Relaxed structures: KBH4

Films of KBH4 with (001) faces were cut to different thicknesses. Each has the bulk's composition, and bare surfaces. The in-plane lattice was held at the bulk's, and all atoms relaxed.

KBH4 (P42/nmc), relaxed in HSE06 (our DFT code):
{"group": "P4_2/nmc", "origin": 2, "cell": {"a": 4.723, "c": 6.627}, "sites": [["B", "2b", 0.25, 0.75, 0.75], ["H", "8g", 0.0381, 0.75, 0.6434], ["K", "2a", 0.25, 0.75, 0.25]]}

KBH4 (P42/nmc), relaxed in LDA (GPAW):
{"group": "P4_2/nmc", "origin": 2, "cell": {"a": 4.484, "c": 6.308}, "sites": [["B", "2b", 0.25, 0.75, 0.75], ["H", "8g", 0.0259, 0.75, 0.6377], ["K", "2a", 0.25, 0.75, 0.25]]}

The (001) surface of KBH4 (P42/nmc), 6.5 Å film, relaxed in HSE06 (our DFT code):
12
Lattice="4.7243 0 0 0 4.7243 0 0 0 17.6817" pbc="T T F"
H 2.362 1.364 6.454
H 2.362 3.36 6.454
K 0 0 7.238
B 2.362 2.362 7.164
H 1.363 2.362 7.88
H 3.361 2.362 7.88
H 0.999 0 9.802
H 3.726 0 9.802
K 2.362 2.362 10.444
B 0 0 10.518
H 0 0.998 11.227
H 0 3.726 11.227

The (001) surface of KBH4 (P42/nmc), 6.5 Å film, relaxed in PBEsol (our DFT code):
12
Lattice="4.6363 0 0 0 4.6363 0 0 0 17.6817" pbc="T T F"
H 2.318 1.315 6.481
H 2.318 3.321 6.481
B 2.318 2.318 7.196
K 0 0 7.257
H 1.313 2.318 7.916
H 3.324 2.318 7.916
H 1.005 0 9.766
H 3.631 0 9.766
K 2.318 2.318 10.425
B 0 0 10.486
H 0 1.003 11.201
H 0 3.633 11.201

The (001) surface of KBH4 (P42/nmc), 6.5 Å film, relaxed in r2SCAN (our DFT code):
12
Lattice="4.6793 0 0 0 4.6793 0 0 0 17.6817" pbc="T T F"
H 2.34 1.343 6.479
H 2.34 3.336 6.479
K 0 0 7.243
B 2.34 2.34 7.187
H 1.342 2.34 7.902
H 3.337 2.34 7.902
H 0.998 0 9.78
H 3.682 0 9.78
K 2.34 2.34 10.439
B 0 0 10.495
H 0 0.997 11.203
H 0 3.683 11.203

The (001) surface of KBH4 (P42/nmc), 6.5 Å film, relaxed in LDA (GPAW):
12
Lattice="4.4833 0 0 0 4.4833 0 0 0 17.6817" pbc="T T F"
H 2.242 1.241 6.538
H 2.242 3.242 6.538
K 0 0 7.283
B 2.242 2.242 7.25
H 1.239 2.242 7.967
H 3.244 2.242 7.967
H 1.002 0 9.714
H 3.481 0 9.714
B 0 0 10.431
K 2.242 2.242 10.399
H 0 1.001 11.144
H 0 3.483 11.144

The (001) surface of KBH4 (P42/nmc), 9.8 Å film, relaxed in HSE06 (our DFT code):
18
Lattice="4.7243 0 0 0 4.7243 0 0 0 20.9415" pbc="T T F"
H 2.362 1.365 6.436
H 2.362 3.36 6.436
B 2.362 2.362 7.147
K 0 0 7.199
H 1.364 2.362 7.863
H 3.361 2.362 7.863
H 1.001 0 9.766
H 3.723 0 9.766
B 0 0 10.471
K 2.362 2.362 10.471
H 0 1.001 11.176
H 0 3.723 11.176
H 2.362 1.364 13.079
H 2.362 3.361 13.079
K 0 0 13.743
B 2.362 2.362 13.795
H 1.365 2.362 14.505
H 3.36 2.362 14.505

The (001) surface of KBH4 (P42/nmc), 9.8 Å film, relaxed in PBEsol (our DFT code):
18
Lattice="4.6363 0 0 0 4.6363 0 0 0 20.9415" pbc="T T F"
H 2.318 1.315 6.487
H 2.318 3.321 6.487
K 0 0 7.245
B 2.318 2.318 7.203
H 1.313 2.318 7.923
H 3.324 2.318 7.923
H 1.008 0 9.761
H 3.628 0 9.761
B 0 0 10.471
K 2.318 2.318 10.471
H 0 1.008 11.18
H 0 3.628 11.18
H 2.318 1.313 13.018
H 2.318 3.324 13.018
K 0 0 13.696
B 2.318 2.318 13.739
H 1.315 2.318 14.455
H 3.321 2.318 14.455

The (001) surface of KBH4 (P42/nmc), 9.8 Å film, relaxed in r2SCAN (our DFT code):
18
Lattice="4.6793 0 0 0 4.6793 0 0 0 20.9415" pbc="T T F"
H 2.34 1.343 6.475
H 2.34 3.336 6.475
K 0 0 7.224
B 2.34 2.34 7.185
H 1.342 2.34 7.9
H 3.337 2.34 7.9
H 1 0 9.766
H 3.679 0 9.766
B 0 0 10.471
K 2.34 2.34 10.471
H 0 1 11.175
H 0 3.679 11.175
H 2.34 1.342 13.042
H 2.34 3.337 13.042
K 0 0 13.717
B 2.34 2.34 13.757
H 1.343 2.34 14.466
H 3.336 2.34 14.466

The (001) surface of KBH4 (P42/nmc), 9.8 Å film, relaxed in LDA (GPAW):
18
Lattice="4.4833 0 0 0 4.4833 0 0 0 20.9415" pbc="T T F"
H 2.242 1.241 6.585
H 2.242 3.242 6.585
K 0 0 7.322
B 2.242 2.242 7.298
H 1.24 2.242 8.015
H 3.244 2.242 8.015
H 1.005 0 9.762
H 3.478 0 9.762
B 0 0 10.471
K 2.242 2.242 10.471
H 0 1.005 11.179
H 0 3.478 11.179
H 2.242 1.24 12.926
H 2.242 3.244 12.926
K 0 0 13.62
B 2.242 2.242 13.643
H 1.241 2.242 14.357
H 3.242 2.242 14.357

The (001) surface of KBH4 (P42/nmc), 13.0 Å film, relaxed in HSE06 (our DFT code):
24
Lattice="4.7243 0 0 0 4.7243 0 0 0 24.2013" pbc="T T F"
H 2.362 1.365 6.414
H 2.362 3.36 6.414
B 2.362 2.362 7.124
K 0 0 7.18
H 1.364 2.362 7.84
H 3.36 2.362 7.84
H 1.001 0 9.748
H 3.724 0 9.748
K 2.362 2.362 10.437
B 0 0 10.454
H 0 1.001 11.16
H 0 3.724 11.16
H 2.362 1.361 13.042
H 2.362 3.363 13.042
B 2.362 2.362 13.747
K 0 0 13.765
H 1.362 2.362 14.453
H 3.363 2.362 14.453
H 0.998 0 16.361
H 3.726 0 16.361
K 2.362 2.362 17.021
B 0 0 17.077
H 0 0.997 17.787
H 0 3.727 17.787

The (001) surface of KBH4 (P42/nmc), 13.0 Å film, relaxed in PBEsol (our DFT code):
24
Lattice="4.6363 0 0 0 4.6363 0 0 0 24.2013" pbc="T T F"
H 2.318 1.315 6.486
H 2.318 3.321 6.486
K 0 0 7.249
B 2.318 2.318 7.202
H 1.313 2.318 7.922
H 3.323 2.318 7.922
H 1.008 0 9.766
H 3.628 0 9.766
B 0 0 10.477
K 2.318 2.318 10.463
H 0 1.008 11.187
H 0 3.628 11.187
H 2.318 1.31 13.015
H 2.318 3.326 13.015
K 0 0 13.738
B 2.318 2.318 13.725
H 1.31 2.318 14.435
H 3.326 2.318 14.435
H 1.005 0 16.279
H 3.631 0 16.279
B 0 0 16.999
K 2.318 2.318 16.952
H 0 1.003 17.715
H 0 3.633 17.715

The (001) surface of KBH4 (P42/nmc), 13.0 Å film, relaxed in r2SCAN (our DFT code):
24
Lattice="4.6793 0 0 0 4.6793 0 0 0 24.2013" pbc="T T F"
H 2.34 1.343 6.465
H 2.34 3.336 6.465
K 0 0 7.218
B 2.34 2.34 7.174
H 1.342 2.34 7.889
H 3.337 2.34 7.889
H 1 0 9.762
H 3.679 0 9.762
B 0 0 10.467
K 2.34 2.34 10.454
H 0 1 11.172
H 0 3.679 11.172
H 2.34 1.34 13.029
H 2.34 3.34 13.029
K 0 0 13.747
B 2.34 2.34 13.734
H 1.34 2.34 14.44
H 3.339 2.34 14.44
H 0.997 0 16.312
H 3.682 0 16.312
B 0 0 17.027
K 2.34 2.34 16.983
H 0 0.996 17.736
H 0 3.683 17.736

The (001) surface of KBH4 (P42/nmc), 13.0 Å film, relaxed in LDA (GPAW):
24
Lattice="4.4833 0 0 0 4.4833 0 0 0 24.2013" pbc="T T F"
H 2.242 1.241 6.627
H 2.242 3.242 6.627
B 2.242 2.242 7.34
K 0 0 7.368
H 1.239 2.242 8.057
H 3.244 2.242 8.057
H 1.005 0 9.809
H 3.478 0 9.809
B 0 0 10.518
K 2.242 2.242 10.513
H 0 1.005 11.226
H 0 3.478 11.226
H 2.242 1.237 12.975
H 2.242 3.246 12.975
K 0 0 13.688
B 2.242 2.242 13.683
H 1.237 2.242 14.392
H 3.246 2.242 14.392
H 1.002 0 16.144
H 3.481 0 16.144
K 2.242 2.242 16.833
B 0 0 16.861
H 0 1.001 17.574
H 0 3.483 17.574

The (001) surface of KBH4 (P42/nmc), 16.3 Å film, relaxed in HSE06 (our DFT code):
30
Lattice="4.7243 0 0 0 4.7243 0 0 0 27.4612" pbc="T T F"
H 2.362 1.365 6.413
H 2.362 3.36 6.413
B 2.362 2.362 7.123
K 0 0 7.173
H 1.364 2.362 7.839
H 3.36 2.362 7.839
H 1.001 0 9.737
H 3.724 0 9.737
B 0 0 10.443
K 2.362 2.362 10.43
H 0 1.001 11.148
H 0 3.724 11.148
H 2.362 1.362 13.024
H 2.362 3.362 13.024
K 0 0 13.731
B 2.362 2.362 13.731
H 1.362 2.362 14.437
H 3.362 2.362 14.437
H 1.001 0 16.314
H 3.724 0 16.314
B 0 0 17.018
K 2.362 2.362 17.031
H 0 1.001 17.724
H 0 3.724 17.724
H 2.362 1.364 19.622
H 2.362 3.36 19.622
K 0 0 20.289
B 2.362 2.362 20.338
H 1.365 2.362 21.048
H 3.36 2.362 21.048

The (001) surface of KBH4 (P42/nmc), 16.3 Å film, relaxed in PBEsol (our DFT code):
30
Lattice="4.6363 0 0 0 4.6363 0 0 0 27.4612" pbc="T T F"
H 2.318 1.315 6.486
H 2.318 3.321 6.486
K 0 0 7.248
B 2.318 2.318 7.202
H 1.313 2.318 7.922
H 3.323 2.318 7.922
H 1.008 0 9.764
H 3.628 0 9.764
B 0 0 10.475
K 2.318 2.318 10.465
H 0 1.008 11.184
H 0 3.629 11.184
H 2.318 1.311 13.019
H 2.318 3.326 13.019
K 0 0 13.731
B 2.318 2.318 13.731
H 1.311 2.318 14.442
H 3.326 2.318 14.442
H 1.008 0 16.277
H 3.629 0 16.277
B 0 0 16.987
K 2.318 2.318 16.996
H 0 1.008 17.697
H 0 3.628 17.697
H 2.318 1.313 19.539
H 2.318 3.323 19.539
K 0 0 20.214
B 2.318 2.318 20.26
H 1.315 2.318 20.976
H 3.321 2.318 20.976

The (001) surface of KBH4 (P42/nmc), 16.3 Å film, relaxed in r2SCAN (our DFT code):
30
Lattice="4.6793 0 0 0 4.6793 0 0 0 27.4612" pbc="T T F"
H 2.34 1.343 6.461
H 2.34 3.336 6.461
K 0 0 7.211
B 2.34 2.34 7.169
H 1.342 2.34 7.884
H 3.337 2.34 7.884
H 1 0 9.753
H 3.679 0 9.753
K 2.34 2.34 10.45
B 0 0 10.459
H 0 1 11.164
H 0 3.679 11.164
H 2.34 1.34 13.025
H 2.34 3.339 13.025
K 0 0 13.731
B 2.34 2.34 13.731
H 1.34 2.34 14.437
H 3.339 2.34 14.437
H 1 0 16.298
H 3.679 0 16.298
B 0 0 17.002
K 2.34 2.34 17.011
H 0 1 17.708
H 0 3.679 17.708
H 2.34 1.342 19.577
H 2.34 3.337 19.577
K 0 0 20.251
B 2.34 2.34 20.292
H 1.343 2.34 21.001
H 3.336 2.34 21.001

The (001) surface of KBH4 (P42/nmc), 16.3 Å film, relaxed in LDA (GPAW):
30
Lattice="4.4833 0 0 0 4.4833 0 0 0 27.4612" pbc="T T F"
H 2.242 1.241 6.675
H 2.242 3.242 6.675
K 0 0 7.413
B 2.242 2.242 7.388
H 1.239 2.242 8.105
H 3.244 2.242 8.105
H 1.005 0 9.853
H 3.479 0 9.853
B 0 0 10.562
K 2.242 2.242 10.556
H 0 1.005 11.27
H 0 3.479 11.27
H 2.242 1.237 13.021
H 2.242 3.246 13.021
K 0 0 13.731
B 2.242 2.242 13.731
H 1.237 2.242 14.44
H 3.246 2.242 14.44
H 1.005 0 16.191
H 3.479 0 16.191
B 0 0 16.9
K 2.242 2.242 16.905
H 0 1.005 17.608
H 0 3.479 17.608
H 2.242 1.239 19.356
H 2.242 3.244 19.356
K 0 0 20.048
B 2.242 2.242 20.073
H 1.241 2.242 20.786
H 3.242 2.242 20.786
